Relaxed structures: NbP

One point defect at a time was put into NbP: Nb vacancy; Nb interstitial. The perfect cell has 36 atoms. Its lattice was held, and the atoms relaxed.

A neutral Nb interstitial in NbP (I41md), 36-atom cell, relaxed in PBE (GPAW):
37
Lattice="-5.0125 -5.0125 -5.7226 -5.0125 5.0125 5.7226 -5.0125 5.0125 -5.7226" pbc="T T T"
P -10.049 0.049 -10.531
Nb -8.399 0.086 -8.624
P -10.093 1.726 -7.697
Nb -6.429 -3.082 -5.787
Nb -6.664 0.036 -5.773
Nb -10.176 3.288 -5.766
Nb -6.623 3.288 -5.766
Nb -13.412 3.408 -5.749
P -8.399 1.463 -4.887
P -11.762 5.061 -4.808
P -4.969 -1.5 -4.678
P -5.019 1.721 -4.746
P -8.399 3.614 -4.069
Nb -10.051 5.108 -2.953
Nb -6.748 5.108 -2.953
Nb -6.743 -1.589 -2.892
Nb -10.005 1.784 -2.902
Nb -6.794 1.784 -2.902
Nb -3.387 1.727 -2.819
Nb -3.387 -1.518 -2.741
P -11.723 3.462 -2.009
P -5.076 3.462 -2.009
P -11.718 6.738 -1.975
P -8.399 6.757 -1.97
P -8.399 0.071 -1.921
P -5.177 0.122 -1.905
P -8.399 3.448 -1.749
Nb -3.387 0.311 -0.065
Nb -5.357 1.931 -0.065
Nb -5.123 5.049 -0.051
Nb -8.399 5.146 0.027
Nb -8.399 1.746 0.056
P -3.387 3.288 0.861
P -6.818 3.513 1.044
P -6.767 6.734 0.976
Nb -5.043 3.424 2.831
P -6.609 5.134 3.818
